Relaxed structures: GeO2

The amount of Cd in GeO2 was varied, by putting it in place of one Ge atom in cells of 27 and 18 atoms. In each cell the atoms and the lattice relaxed.

Cd substituting for Ge in GeO2 (P3121), 11.1% Cd, spin-polarized, relaxed in r2SCAN:
27
Lattice="2.4774 4.6558 -5.6846 2.4329 -4.4825 -5.5699 -4.9525 0.0462 -5.6443" pbc="T T T"
Ge -1.171 1.997 -13.005
O 0.516 1.8 -12.583
O 0.587 -1.747 -11.763
O -1.911 2.747 -11.594
Ge -1.069 -2.001 -11.318
O -1.75 -0.415 -10.862
O 3.234 -0.12 -10.688
O -1.233 -3.103 -9.981
O 1.205 1.499 -9.831
Ge 2.191 0.153 -9.299
Cd -3.267 0.155 -9.187
O -1.306 3.525 -8.873
O 1.103 -1.144 -8.838
O -1.476 0.687 -8.193
O 0.843 -3.904 -8.139
O 3.086 0.393 -7.794
Ge -1.012 2.277 -7.676
Ge 1.348 -2.336 -7.579
O 0.666 2.29 -7.191
O 3.017 -2.628 -7.087
O 0.528 -1.837 -6.115
Ge -1.099 -2.134 -5.557
Ge 1.32 2.767 -5.635
O -1.709 -0.549 -5.15
O 0.797 1.736 -4.351
Ge -2.683 0.055 -3.832
O 1.131 -1.793 -3.13

Cd substituting for Ge in GeO2 (P3121), 11.1% Cd, spin-polarized, relaxed in PBEsol:
27
Lattice="2.501 4.6173 -5.6802 2.3983 -4.442 -5.5878 -4.9933 0.0003 -5.6744" pbc="T T T"
Ge -1.205 1.922 -13.035
O 0.493 1.73 -12.618
O 0.519 -1.763 -11.781
O -1.944 2.695 -11.63
Ge -1.17 -1.963 -11.338
O -1.809 -0.377 -10.923
O 3.169 -0.094 -10.763
O -1.313 -3.052 -9.961
O 1.171 1.517 -9.818
Cd -3.223 0.054 -9.305
Ge 2.174 0.152 -9.323
O 1.093 -1.168 -8.876
O -1.31 3.456 -8.906
O 0.816 -3.927 -8.165
O -1.498 0.622 -8.183
O 3.115 0.353 -7.829
Ge -1.027 2.231 -7.675
Ge 1.34 -2.355 -7.593
O 0.659 2.192 -7.176
O 2.994 -2.668 -7.064
O 0.488 -1.822 -6.143
Ge -1.151 -2.124 -5.598
Ge 1.316 2.732 -5.633
O -1.773 -0.524 -5.228
O 0.868 1.764 -4.261
Ge -2.707 0.052 -3.853
O 1.089 -1.796 -3.16

Cd substituting for Ge in GeO2 (P3121), 16.7% Cd, spin-polarized, relaxed in r2SCAN:
18
Lattice="4.9948 0 0 -2.4974 4.2239 0.1152 0 0.3137 12.3897" pbc="T T T"
O 0.834 3.821 0.266
O 1.05 1.455 1.197
Cd 2.545 0.052 2.065
O -1.447 2.873 3.048
O 3.331 0.508 3.979
Ge 3.836 2.06 4.573
O 0.531 1.968 5.017
O 3.026 2.81 5.932
Ge 1.365 2.59 6.416
O 0.745 4.125 6.968
O 1.203 1.527 7.798
Ge 2.243 0.209 8.26
O -1.294 3.115 8.837
O 3.243 0.518 9.667
Ge 3.862 2.052 10.219
O 0.528 1.832 10.703
O 3.029 2.675 11.618
Ge 1.338 2.582 12.061

Cd substituting for Ge in GeO2 (P3121), 16.7% Cd, spin-polarized, relaxed in PBEsol:
18
Lattice="4.9968 0 0 -2.4984 4.2151 0.0752 0 0.1993 12.2567" pbc="T T T"
O 0.829 3.927 0.229
O 1.069 1.518 1.247
Cd 2.444 0.033 2.043
O -1.43 2.763 2.914
O 3.328 0.355 3.932
Ge 3.841 1.954 4.447
O 0.549 1.834 4.89
O 3.045 2.723 5.82
Ge 1.372 2.493 6.294
O 0.748 4.046 6.826
O 1.193 1.454 7.706
Ge 2.245 0.133 8.171
O -1.305 3.026 8.711
O 3.246 0.435 9.591
Ge 3.87 1.988 10.123
O 0.546 1.757 10.597
O 3.048 2.647 11.528
Ge 1.343 2.527 11.97
